EuPdPtAs2 (P4/nmm)

The starting structure is that of SrPt2As2 (P4/nmm), with Sr replaced by Eu and half of the Pt replaced by Pd in one ordered arrangement.

Method
Structure relaxed by PBE in the program VASP. Relaxed separately: the machine-learned potential SevenNet-0.

Computing times, on virtual CPUs of a shared server
Method | k-points | One run
PBE (VASP) | 7×7×3 | 4.2 min on 12 CPUs
SevenNet-0 | n/a | under 1 s on 1 CPU
One run is the wall time to compute the 10-atom cell from scratch, at fixed geometry with those k-points, plus any analysis of its bands, orbitals and charges, which differs between methods.

A machine-learned potential finds that this structure, once disturbed, distorts and gains at least 18 meV per atom. The density of states is a broadened average over interpolated bands, and can be 20% or more from the value at the Fermi level itself. The orbitals' densities at the program's own Fermi level add up to more than the PBE density of states. Two such values in three are over 10% too low, and some by half. PBE: Without U the 4f levels lie too near the Fermi level. The spins were started parallel, and another order may lie lower.

Structure
The crystal is tetragonal (P4/nmm). Its primitive cell in extended XYZ format, in Å:
10
Lattice="-4.4875 0 0 0 -4.4875 0 0 0 9.8881" pbc="T T T"
As 0 -2.244 8.619
As -2.244 0 1.27
As -2.244 -2.244 4.944
As 0 0 4.944
Pd 0 -2.244 6.158
Pd -2.244 0 3.73
Eu 0 -2.244 2.497
Eu -2.244 0 7.391
Pt -2.244 -2.244 0
Pt 0 0 0

Properties
Method | Formation energy (eV/atom) | Spin moment per atom (μB) | Volume per atom (Å³) | Density of states at E_F (states/eV per atom)
PBE | −0.786 | 1.36 | 19.91 | 0.97
SevenNet-0 | −0.796 | n/a | 20.04 | n/a

It has no band gap in PBE, and the states at the Fermi level are mainly Eu f.

Stability
At 0 K, SevenNet-0 finds it unstable, with imaginary vibration at the zone centre (down to 51i cm⁻¹).